Relaxed structures: GdInN2

Biaxial strain was applied to GdInN2 in the (0001) plane. Positive strain is tensile. Indices refer to the conventional cell of the ordered crystal (R-3m). On the cubic axes of the simpler crystal in which In and Gd aren't told apart, (0001) is of the type {111}. The atoms and the rest of the lattice relaxed, so that the only stress is the imposed one.

GdInN2 (R-3m), +1% biaxial strain in the (0001) plane, spin-polarized, relaxed in PBE (VASP):
{"group": "R-3m", "cell": {"a": 3.518, "c": 16.159}, "sites": [["Gd", "3a", 0, 0, 0], ["In", "3b", 0, 0, 0.5], ["N", "6c", 0, 0, 0.2491]]}

GdInN2 (R-3m), +2% biaxial strain in the (0001) plane, spin-polarized, relaxed in PBE (VASP):
{"group": "R-3m", "cell": {"a": 3.553, "c": 16.058}, "sites": [["Gd", "3a", 0, 0, 0], ["In", "3b", 0, 0, 0.5], ["N", "6c", 0, 0, 0.2494]]}

GdInN2 (R-3m), +3% biaxial strain in the (0001) plane, spin-polarized, relaxed in PBE (VASP):
{"group": "R-3m", "cell": {"a": 3.587, "c": 15.955}, "sites": [["Gd", "3a", 0, 0, 0], ["In", "3b", 0, 0, 0.5], ["N", "6c", 0, 0, 0.2496]]}

GdInN2 (R-3m), +3% biaxial strain in the (0001) plane, other dimensions held, spin-polarized, relaxed in PBE (VASP):
{"group": "R-3m", "cell": {"a": 3.587, "c": 16.261}, "sites": [["Gd", "3a", 0, 0, 0], ["In", "3b", 0, 0, 0.5], ["N", "6c", 0, 0, 0.2497]]}
